Relaxed structures: C3H5NSe2

In C3H5NSe2, every Se atom was replaced by O or Te. Each began in the structure of C3H5NSe2, and the atoms and the lattice relaxed within its symmetry.

C3H5NSe2 (P-1), relaxed in HSE06+D3(BJ) (our DFT code):
{"group": "P-1", "cell": {"a": 5.519, "b": 6.777, "c": 8.078, "alpha": 84.74, "beta": 74.8, "gamma": 72.67}, "sites": [["C", "2i", 0.0609, 0.666, 0.2723], ["C", "2i", 0.1159, 0.9675, 0.7048], ["C", "2i", 0.2692, 0.7237, 0.1293], ["H", "2i", 0.0109, 0.4513, 0.7671], ["H", "2i", 0.1378, 0.6064, 0.3843], ["H", "2i", 0.2419, 0.7137, 0.002], ["H", "2i", 0.3273, 0.1654, 0.5962], ["H", "2i", 0.4645, 0.6312, 0.1365], ["N", "2i", 0.1566, 0.1497, 0.6777], ["Se", "2i", 0.2288, 0.0131, 0.169], ["Se", "2i", 0.353, 0.7214, 0.6309]]}

C3H5NSe2 (P-1), relaxed in LDA (SIESTA):
{"group": "P-1", "cell": {"a": 5.299, "b": 6.611, "c": 7.826, "alpha": 84.91, "beta": 76.16, "gamma": 73.56}, "sites": [["C", "2i", 0.0665, 0.6584, 0.2803], ["C", "2i", 0.1173, 0.9669, 0.7047], ["C", "2i", 0.2717, 0.7172, 0.1269], ["H", "2i", 0.0096, 0.4747, 0.7503], ["H", "2i", 0.1586, 0.6084, 0.3994], ["H", "2i", 0.2269, 0.7116, 0.9941], ["H", "2i", 0.3397, 0.1759, 0.5818], ["H", "2i", 0.4822, 0.6193, 0.1288], ["N", "2i", 0.1608, 0.1566, 0.6727], ["Se", "2i", 0.2432, 0.0145, 0.1671], ["Se", "2i", 0.365, 0.7136, 0.6355]]}

C3H5NO2 (P-1), relaxed in r2SCAN+D3(BJ) (our DFT code):
{"group": "P-1", "cell": {"a": 4.291, "b": 6.074, "c": 7.527, "alpha": 87.19, "beta": 73.5, "gamma": 75.53}, "sites": [["C", "2i", 0.1879, 0.0102, 0.7118], ["C", "2i", 0.4418, 0.6265, 0.7039], ["C", "2i", 0.447, 0.741, 0.8788], ["H", "2i", 0.138, 0.7975, 0.5219], ["H", "2i", 0.2643, 0.7042, 0.003], ["H", "2i", 0.3068, 0.2936, 0.0985], ["H", "2i", 0.3116, 0.4139, 0.3972], ["H", "2i", 0.3498, 0.473, 0.7329], ["N", "2i", 0.2108, 0.8076, 0.6388], ["O", "2i", 0.048, 0.1998, 0.6711], ["O", "2i", 0.3452, 0.9827, 0.8466]]}

C3H5NO2 (P-1), relaxed in rVV10 (our DFT code):
{"group": "P-1", "cell": {"a": 4.485, "b": 5.923, "c": 7.436, "alpha": 87.32, "beta": 73.2, "gamma": 76.95}, "sites": [["C", "2i", 0.11, 0.9831, 0.7095], ["C", "2i", 0.139, 0.6259, 0.2878], ["C", "2i", 0.3205, 0.7468, 0.1174], ["H", "2i", 0.0852, 0.4664, 0.2493], ["H", "2i", 0.2688, 0.5874, 0.394], ["H", "2i", 0.2823, 0.7041, 0.985], ["H", "2i", 0.3404, 0.2081, 0.5272], ["H", "2i", 0.4245, 0.2791, 0.8978], ["N", "2i", 0.1522, 0.1934, 0.6431], ["O", "2i", 0.1784, 0.9957, 0.156], ["O", "2i", 0.2931, 0.7908, 0.6647]]}

C3H5NTe2 (P-1), relaxed in rVV10 (our DFT code):
{"group": "P-1", "cell": {"a": 5.705, "b": 7.219, "c": 8.534, "alpha": 87.0, "beta": 78.06, "gamma": 73.23}, "sites": [["C", "2i", 0.036, 0.67, 0.2665], ["C", "2i", 0.1165, 0.9766, 0.7065], ["C", "2i", 0.2309, 0.7027, 0.1246], ["H", "2i", 0.0553, 0.4359, 0.7613], ["H", "2i", 0.1218, 0.616, 0.3708], ["H", "2i", 0.1751, 0.7059, 0.0089], ["H", "2i", 0.3252, 0.1587, 0.6105], ["H", "2i", 0.4126, 0.5968, 0.1228], ["N", "2i", 0.1608, 0.1469, 0.6846], ["Te", "2i", 0.2564, 0.994, 0.1678], ["Te", "2i", 0.3765, 0.7126, 0.6296]]}

C3H5NTe2 (P-1), relaxed in HSE06+D3(BJ) (our DFT code):
{"group": "P-1", "cell": {"a": 5.682, "b": 7.132, "c": 8.38, "alpha": 86.96, "beta": 77.91, "gamma": 73.21}, "sites": [["C", "2i", 0.0372, 0.6683, 0.2697], ["C", "2i", 0.1168, 0.9794, 0.7064], ["C", "2i", 0.2321, 0.7017, 0.1266], ["H", "2i", 0.0508, 0.4399, 0.7584], ["H", "2i", 0.1226, 0.6158, 0.3753], ["H", "2i", 0.1798, 0.6997, 0.0091], ["H", "2i", 0.3234, 0.161, 0.6083], ["H", "2i", 0.4139, 0.5968, 0.1268], ["N", "2i", 0.1592, 0.1498, 0.6824], ["Te", "2i", 0.2489, 0.9921, 0.1661], ["Te", "2i", 0.3724, 0.716, 0.6304]]}

C3H5NTe2 (P-1), relaxed in LDA (SIESTA):
{"group": "P-1", "cell": {"a": 5.526, "b": 7.018, "c": 8.117, "alpha": 86.38, "beta": 78.99, "gamma": 73.6}, "sites": [["C", "2i", 0.0383, 0.6656, 0.2734], ["C", "2i", 0.1171, 0.976, 0.7041], ["C", "2i", 0.2319, 0.7026, 0.1243], ["H", "2i", 0.0548, 0.4515, 0.7519], ["H", "2i", 0.1354, 0.612, 0.386], ["H", "2i", 0.1681, 0.7095, 0.9998], ["H", "2i", 0.3332, 0.1674, 0.5955], ["H", "2i", 0.4236, 0.5906, 0.1217], ["N", "2i", 0.1631, 0.1521, 0.6782], ["Te", "2i", 0.2628, 0.9953, 0.1687], ["Te", "2i", 0.383, 0.7099, 0.6304]]}

C3H5NTe2 (P-1), held on the lattice of C3H5NSe2, relaxed in r2SCAN+D3(BJ) (our DFT code):
{"group": "P-1", "cell": {"a": 5.525, "b": 6.797, "c": 8.144, "alpha": 84.28, "beta": 74.63, "gamma": 72.22}, "sites": [["C", "2i", 0.0688, 0.6567, 0.2283], ["C", "2i", 0.102, 0.9784, 0.7074], ["C", "2i", 0.3025, 0.7117, 0.1091], ["H", "2i", 0.0123, 0.4314, 0.8369], ["H", "2i", 0.1247, 0.5616, 0.3364], ["H", "2i", 0.2995, 0.7157, 0.9759], ["H", "2i", 0.3122, 0.1817, 0.6249], ["H", "2i", 0.4856, 0.6065, 0.1284], ["N", "2i", 0.1414, 0.1587, 0.7034], ["Te", "2i", 0.2796, 0.0186, 0.1722], ["Te", "2i", 0.3717, 0.7099, 0.6087]]}

C3H5NTe2 (P-1), held on the lattice of C3H5NSe2, relaxed in rVV10 (our DFT code):
{"group": "P-1", "cell": {"a": 5.51, "b": 6.811, "c": 8.132, "alpha": 85.01, "beta": 75.27, "gamma": 72.65}, "sites": [["C", "2i", 0.0665, 0.6523, 0.2296], ["C", "2i", 0.1029, 0.9806, 0.7065], ["C", "2i", 0.2992, 0.7066, 0.1086], ["H", "2i", 0.0176, 0.4385, 0.834], ["H", "2i", 0.1246, 0.5597, 0.3387], ["H", "2i", 0.2909, 0.7117, 0.9752], ["H", "2i", 0.3154, 0.1848, 0.6229], ["H", "2i", 0.4845, 0.6015, 0.1258], ["N", "2i", 0.1441, 0.1616, 0.7022], ["Te", "2i", 0.283, 0.0164, 0.1742], ["Te", "2i", 0.3744, 0.7073, 0.6119]]}

C3H5NTe2 (P-1), held on the lattice of C3H5NSe2, relaxed in HSE06+D3(BJ) (our DFT code):
{"group": "P-1", "cell": {"a": 5.497, "b": 6.77, "c": 8.082, "alpha": 84.74, "beta": 74.85, "gamma": 72.68}, "sites": [["C", "2i", 0.0681, 0.6566, 0.2316], ["C", "2i", 0.0999, 0.9793, 0.7054], ["C", "2i", 0.302, 0.7109, 0.1115], ["H", "2i", 0.0147, 0.4323, 0.8335], ["H", "2i", 0.1249, 0.5619, 0.3398], ["H", "2i", 0.2989, 0.7124, 0.9774], ["H", "2i", 0.3124, 0.1814, 0.6227], ["H", "2i", 0.4848, 0.6057, 0.1313], ["N", "2i", 0.1398, 0.1594, 0.6995], ["Te", "2i", 0.2813, 0.0169, 0.1735], ["Te", "2i", 0.3679, 0.709, 0.6107]]}
